Trigonal Ti2CoCuSn2 from first principles

This crystal was derived from Hf2CoCuSn2 (P3m1) by replacing Hf by Ti.

How was it computed?
We optimised the atoms and lattice with plane-wave PBEsol in VASP, keeping the symmetry. For comparison we relaxed it with the machine-learned potential PET-OMat-S.

Computing times, on virtual CPUs of a shared server
Method | k-points | One run
PBEsol (VASP) | 10×10×5 | 3.3 min on 1 CPU
PET-OMat-S | n/a | under 1 s on 1 CPU
One run is the wall time to compute the 6-atom cell from scratch, at fixed geometry with those k-points, plus any analysis of its bands, orbitals and charges, which differs between methods.

The density of states is a broadened average over interpolated bands, and can be 20% or more from the value at the Fermi level itself. The orbitals' densities at the program's own Fermi level add up to more than the PBEsol density of states. Two such values in three are over 10% too low, and some by half. The properties listed below are for a state with no moment on Co.

Where are the atoms?
The crystal is trigonal (P3m1). Its primitive cell in POSCAR format:
Ti2CoCuSn2
1.0
4.2132 0 0
-2.1066 3.6487 0
0 0 6.4061
Co Cu Sn Ti
1 1 2 2
Direct
0.3333 0.6667 0.834
0.6667 0.3333 0.328
0.3333 0.6667 0.2274
0.6667 0.3333 0.7357
0 0 0.4978
0 0 0.973

What is known of its stability?
At 0 K, PET-OMat-S finds no imaginary vibration in a supercell of 48 atoms.

What does the calculation predict?
Property | Method and value
Formation energy (eV/atom) | PBEsol gives −0.364, PET-OMat-S gives −0.282
Volume per atom (Å³) | PBEsol gives 16.41, PET-OMat-S gives 17.12
Bulk modulus (GPa) | PET-OMat-S gives 105
Density of states at E_F (states/eV per atom) | PBEsol gives 0.22

It has no band gap in PBEsol, and the states at the Fermi level are mainly Ti d and Co d.